Relaxed structures: Cd2HgTe3

The outermost plane of Te on both faces of a (100) film of Cd2HgTe3 was replaced by S or Se. The film has 24 atoms in its cell. They relaxed, at the in-plane lattice that an earlier step gave it.

A (100) film of Cd2HgTe3, about 14 Å thick ({11-20} on the underlying hexagonal axes), relaxed in PBEsol (VASP):
24
Lattice="7.9422 0 0 0 7.531 0 0 0 24.4709" pbc="T T F"
Te 1.425 0.966 6.264
Te 6.517 4.732 6.264
Cd 0.902 3.533 7.109
Cd 7.041 7.298 7.109
Hg 2.535 0.058 8.644
Hg 5.407 3.824 8.644
Te 5.251 0.99 8.838
Te 2.691 4.756 8.838
Te 1.328 1.007 11.04
Te 6.615 4.773 11.04
Cd 6.613 0.07 11.136
Cd 1.33 3.835 11.136
Cd 2.641 0.07 13.335
Cd 5.301 3.835 13.335
Te 5.299 1.007 13.431
Te 2.643 4.773 13.431
Te 1.28 0.99 15.633
Te 6.662 4.756 15.633
Hg 6.506 0.058 15.827
Hg 1.436 3.824 15.827
Cd 4.873 3.533 17.362
Cd 3.069 7.298 17.362
Te 5.396 0.966 18.207
Te 2.546 4.732 18.207

A (100) film of Cd2HgTe3, about 14 Å thick ({11-20} on the underlying hexagonal axes), relaxed in PBEsol+D3(BJ)-ATM (our DFT code):
24
Lattice="7.9422 0 0 0 7.531 0 0 0 24.4709" pbc="T T F"
Te 1.404 0.979 6.392
Te 6.538 4.744 6.392
Cd 0.902 3.537 7.248
Cd 7.04 7.302 7.248
Hg 2.522 0.037 8.74
Hg 5.42 3.803 8.74
Te 5.216 0.996 8.913
Te 2.726 4.761 8.913
Te 1.293 1.018 11.078
Te 6.649 4.784 11.078
Cd 6.607 0.059 11.157
Cd 1.335 3.824 11.157
Cd 2.636 0.059 13.314
Cd 5.306 3.824 13.314
Te 5.264 1.018 13.393
Te 2.678 4.784 13.393
Te 1.245 0.996 15.558
Te 6.697 4.761 15.558
Hg 6.493 0.037 15.731
Hg 1.449 3.803 15.731
Cd 4.873 3.537 17.223
Cd 3.069 7.302 17.223
Te 5.375 0.979 18.079
Te 2.567 4.744 18.079

A (100) film of Cd2HgTe3, about 14 Å thick ({11-20} on the underlying hexagonal axes), relaxed in r2SCAN (our DFT code):
24
Lattice="7.9422 0 0 0 7.531 0 0 0 24.4709" pbc="T T F"
Te 1.45 0.959 6.146
Te 6.492 4.724 6.146
Cd 0.895 3.531 7.006
Cd 7.047 7.296 7.006
Hg 2.539 0.076 8.559
Hg 5.404 3.842 8.559
Te 5.283 0.986 8.785
Te 2.659 4.752 8.785
Te 1.354 0.999 11.009
Te 6.588 4.765 11.009
Cd 6.619 0.074 11.128
Cd 1.323 3.839 11.128
Cd 2.648 0.074 13.343
Cd 5.294 3.839 13.343
Te 5.325 0.999 13.461
Te 2.617 4.765 13.461
Te 1.312 0.986 15.686
Te 6.63 4.752 15.686
Hg 6.51 0.076 15.912
Hg 1.433 3.842 15.912
Cd 4.866 3.531 17.465
Cd 3.076 7.296 17.465
Te 5.421 0.959 18.325
Te 2.521 4.724 18.325

A (100) film of Cd2HgTe3, about 14 Å thick ({11-20} on the underlying hexagonal axes), relaxed in PBEsol+D3 (SIESTA):
24
Lattice="7.9422 0 0 0 7.531 0 0 0 24.4709" pbc="T T F"
Te 1.409 0.958 6.315
Te 6.533 4.723 6.315
Cd 0.842 3.47 7.31
Cd 7.1 7.236 7.31
Hg 2.561 0.056 8.672
Hg 5.381 3.822 8.672
Te 5.245 0.999 8.929
Te 2.698 4.764 8.929
Te 1.273 1.048 10.997
Te 6.669 4.813 10.997
Cd 6.58 0.094 11.241
Cd 1.363 3.86 11.241
Cd 2.609 0.094 13.23
Cd 5.334 3.86 13.23
Te 5.244 1.048 13.474
Te 2.698 4.813 13.474
Te 1.273 0.999 15.542
Te 6.669 4.764 15.542
Hg 6.532 0.056 15.799
Hg 1.41 3.822 15.799
Cd 4.813 3.47 17.161
Cd 3.129 7.236 17.161
Te 5.381 0.958 18.156
Te 2.562 4.723 18.156

A (100) film of Cd2HgTe3, about 14 Å thick ({11-20} on the underlying hexagonal axes), with S for the outermost Te, relaxed in PBEsol (VASP):
24
Lattice="7.9422 0 0 0 7.531 0 0 0 24.9049" pbc="T T F"
S 1.193 0.991 6.96
S 6.749 4.756 6.96
Cd 0.747 3.342 7.525
Cd 7.195 7.108 7.525
Hg 2.536 0.089 8.929
Hg 5.406 3.855 8.929
Te 5.234 1.001 8.956
Te 2.708 4.766 8.956
Cd 6.533 0.136 11.313
Te 1.271 1.066 11.287
Cd 1.409 3.902 11.313
Te 6.671 4.831 11.287
Cd 2.562 0.136 13.592
Te 5.242 1.066 13.618
Cd 5.38 3.902 13.592
Te 2.7 4.831 13.618
Te 1.263 1.001 15.949
Te 6.679 4.766 15.949
Hg 6.507 0.089 15.976
Hg 1.435 3.855 15.976
Cd 4.718 3.342 17.38
Cd 3.224 7.108 17.38
S 5.164 0.991 17.945
S 2.778 4.756 17.945

A (100) film of Cd2HgTe3, about 14 Å thick ({11-20} on the underlying hexagonal axes), with S for the outermost Te, relaxed in r2SCAN (our DFT code):
24
Lattice="7.9422 0 0 0 7.531 0 0 0 24.9049" pbc="T T F"
S 1.216 0.974 6.856
S 6.726 4.74 6.856
Cd 0.738 3.327 7.407
Cd 7.204 7.093 7.407
Hg 2.552 0.112 8.863
Te 5.266 0.998 8.895
Hg 5.39 3.878 8.863
Te 2.676 4.764 8.895
Cd 6.532 0.149 11.298
Te 1.292 1.064 11.262
Cd 1.41 3.914 11.298
Te 6.651 4.83 11.262
Cd 2.561 0.149 13.607
Te 5.263 1.064 13.643
Cd 5.381 3.914 13.607
Te 2.679 4.83 13.643
Hg 6.523 0.112 16.042
Te 1.295 0.998 16.01
Hg 1.419 3.878 16.042
Te 6.647 4.764 16.01
Cd 4.709 3.327 17.497
Cd 3.233 7.093 17.497
S 5.187 0.974 18.049
S 2.755 4.74 18.049

A (100) film of Cd2HgTe3, about 14 Å thick ({11-20} on the underlying hexagonal axes), with S for the outermost Te, relaxed in PBEsol+D3 (SIESTA):
24
Lattice="7.9422 0 0 0 7.531 0 0 0 24.9049" pbc="T T F"
S 1.201 0.952 7.018
S 6.741 4.717 7.018
Cd 0.679 3.259 7.682
Cd 7.264 7.024 7.682
Hg 2.581 0.116 8.99
Te 5.256 1.015 8.997
Hg 5.362 3.881 8.99
Te 2.686 4.781 8.997
Te 1.227 1.111 11.268
Te 6.716 4.877 11.268
Cd 6.495 0.172 11.375
Cd 1.447 3.938 11.375
Cd 2.524 0.172 13.53
Cd 5.418 3.938 13.53
Te 5.198 1.111 13.637
Te 2.745 4.877 13.637
Hg 6.552 0.116 15.915
Te 1.285 1.015 15.908
Hg 1.39 3.881 15.915
Te 6.657 4.781 15.908
Cd 4.65 3.259 17.223
Cd 3.292 7.024 17.223
S 5.172 0.952 17.887
S 2.77 4.717 17.887

A (100) film of Cd2HgTe3, about 14 Å thick ({11-20} on the underlying hexagonal axes), with Se for the outermost Te, relaxed in PBEsol (VASP):
24
Lattice="7.9422 0 0 0 7.531 0 0 0 24.9049" pbc="T T F"
Se 1.289 0.982 6.751
Se 6.653 4.748 6.751
Cd 0.809 3.418 7.446
Cd 7.133 7.184 7.446
Hg 2.524 0.073 8.905
Hg 5.418 3.838 8.905
Te 5.234 0.996 8.995
Te 2.708 4.762 8.995
Cd 6.559 0.111 11.328
Te 1.288 1.044 11.276
Cd 1.383 3.877 11.328
Te 6.654 4.81 11.276
Cd 2.588 0.111 13.577
Te 5.259 1.044 13.629
Cd 5.354 3.877 13.577
Te 2.683 4.81 13.629
Te 1.263 0.996 15.91
Te 6.679 4.762 15.91
Hg 6.495 0.073 16
Hg 1.447 3.838 16
Cd 4.78 3.418 17.459
Cd 3.162 7.184 17.459
Se 5.26 0.982 18.154
Se 2.682 4.748 18.154

A (100) film of Cd2HgTe3, about 14 Å thick ({11-20} on the underlying hexagonal axes), with Se for the outermost Te, relaxed in PBEsol+D3(BJ)-ATM (our DFT code):
24
Lattice="7.9422 0 0 0 7.531 0 0 0 24.9049" pbc="T T F"
Se 1.269 0.99 6.884
Se 6.673 4.755 6.884
Cd 0.807 3.417 7.585
Cd 7.135 7.182 7.585
Hg 2.507 0.048 9.01
Hg 5.435 3.813 9.01
Te 5.198 0.999 9.057
Te 2.744 4.765 9.057
Cd 6.549 0.108 11.343
Te 1.251 1.063 11.316
Cd 1.393 3.874 11.343
Te 6.692 4.828 11.316
Cd 2.578 0.108 13.562
Te 5.222 1.063 13.588
Cd 5.364 3.874 13.562
Te 2.72 4.828 13.588
Te 1.227 0.999 15.848
Te 6.715 4.765 15.848
Hg 6.478 0.048 15.895
Hg 1.464 3.813 15.895
Cd 4.778 3.417 17.32
Cd 3.164 7.182 17.32
Se 5.24 0.99 18.021
Se 2.702 4.755 18.021

A (100) film of Cd2HgTe3, about 14 Å thick ({11-20} on the underlying hexagonal axes), with Se for the outermost Te, relaxed in r2SCAN (our DFT code):
24
Lattice="7.9422 0 0 0 7.531 0 0 0 24.9049" pbc="T T F"
Se 1.309 0.969 6.645
Se 6.633 4.735 6.645
Cd 0.804 3.408 7.334
Cd 7.138 7.174 7.334
Hg 2.527 0.091 8.833
Hg 5.416 3.857 8.833
Te 5.262 0.992 8.936
Te 2.681 4.757 8.936
Te 1.309 1.041 11.25
Te 6.633 4.807 11.25
Cd 6.558 0.123 11.313
Cd 1.384 3.889 11.313
Cd 2.587 0.123 13.592
Cd 5.355 3.889 13.592
Te 5.28 1.041 13.655
Te 2.662 4.807 13.655
Te 1.291 0.992 15.969
Te 6.652 4.757 15.969
Hg 6.498 0.091 16.072
Hg 1.445 3.857 16.072
Cd 4.775 3.408 17.57
Cd 3.167 7.174 17.57
Se 5.28 0.969 18.26
Se 2.662 4.735 18.26

A (100) film of Cd2HgTe3, about 14 Å thick ({11-20} on the underlying hexagonal axes), with Se for the outermost Te, relaxed in PBEsol+D3 (SIESTA):
24
Lattice="7.9422 0 0 0 7.531 0 0 0 24.9049" pbc="T T F"
Se 1.293 0.951 6.807
Se 6.65 4.717 6.807
Cd 0.75 3.344 7.617
Cd 7.192 7.11 7.617
Hg 2.562 0.096 8.959
Te 5.245 1.011 9.049
Hg 5.381 3.861 8.959
Te 2.697 4.777 9.049
Te 1.235 1.083 11.251
Te 6.707 4.849 11.251
Cd 6.516 0.139 11.399
Cd 1.426 3.905 11.399
Cd 2.545 0.139 13.506
Cd 5.397 3.905 13.506
Te 5.207 1.083 13.654
Te 2.736 4.849 13.654
Hg 6.533 0.096 15.946
Te 1.274 1.011 15.855
Hg 1.409 3.861 15.946
Te 6.668 4.777 15.855
Cd 4.721 3.344 17.288
Cd 3.221 7.11 17.288
Se 5.264 0.951 18.098
Se 2.679 4.717 18.098
